Computed properties of Cr2Co8In5Ga (I4/mmm)

Cr2Co8In5Ga was built from FeCo4Ga3 (P4/mmm) by replacing Fe by Ru, then replacing 83.3% of the Ga by In in an ordered pattern, then replacing Ru by Cr.

How was it computed?
We optimised the atoms and lattice with plane-wave r2SCAN in VASP, keeping the symmetry. We then ran PBEsol+SOC (VASP) on the result. For comparison we relaxed it with PBEsol (VASP).

Computing times, on virtual CPUs of a shared Intel Xeon server
Method | k-points | One run
r2SCAN (VASP) | 7×7×7 | not given
PBEsol (VASP) | 7×7×7 | not given
PBEsol+SOC (VASP) | 7×7×7 | not given
mBEEF (VASP) | 7×7×7 | not given
PBEsol+DMFT (w2dynamics) | 8×8×8 | 13 min on 16 CPUs
One run is the wall time to compute the 16-atom cell from scratch, at fixed geometry with those k-points, plus any analysis of its bands, orbitals and charges, which differs between methods. DMFT's k-points and times are for primitive cells, which can have fewer atoms, and one run covers its bands and all the iterations of its loop.

r2SCAN tends to overstate a metal's moments. The density of states is a broadened average over interpolated bands, and can be 20% or more from the value at the Fermi level itself. Bulk Cr2Co8In5Ga was computed with parallel spins. At its relaxed geometry under PBEsol, one antiparallel start ends about 110 meV per magnetic atom higher, and no other order was tried. That test may not hold for r2SCAN, which finds much larger moments.

Where are the atoms?
data_Cr2Co8In5Ga
_symmetry_space_group_name_H-M 'I4/mmm'
_symmetry_Int_Tables_number 139
_cell_length_a 4.231
_cell_length_b 4.231
_cell_length_c 24.478
_cell_angle_alpha 90
_cell_angle_beta 90
_cell_angle_gamma 90
loop_
_atom_site_label
_atom_site_fract_x
_atom_site_fract_y
_atom_site_fract_z
Cr1 0 0 0.2499
Co1 0 0.5 0.1967
Co2 0 0.5 0.0599
Ga1 0 0 0
In1 0 0 0.5
In2 0 0 0.1283
In3 0 0 0.3709

What does the calculation predict?
Method | Formation energy (eV/atom) | Spin moment per atom (μB) | Volume per atom (Å³) | Density of states within 0.4 eV of E_F (states/eV per atom)
r2SCAN | 0.147 | 0.64 | 13.69 | 0.78
PBEsol | 0.078 | 0.46 | 13.29 | 0.90
PBEsol+SOC | n/a | 0.47 | n/a | 0.93

It has no band gap in r2SCAN, and the states at the Fermi level are mainly Co d and Cr d. Dynamical mean-field theory (PBEsol+DMFT in w2dynamics; U = 7.3 eV and J = 0.88 eV on Co d; U = 4.5 eV and J = 0.7 eV on Cr d) describes the paramagnet at 600 K. Such results depend on U and J. The paramagnet is a bad metal, in which d electrons of Cr scatter too strongly to form quasiparticles, so it has no mass enhancement. It has unscreened d moments of up to 2.3 μB.

What is known of its stability?
At 0 K, the machine-learned potential SevenNet-0 finds it unstable, with imaginary vibration at the zone centre (down to 30i cm⁻¹). In r2SCAN it is unstable against its elements.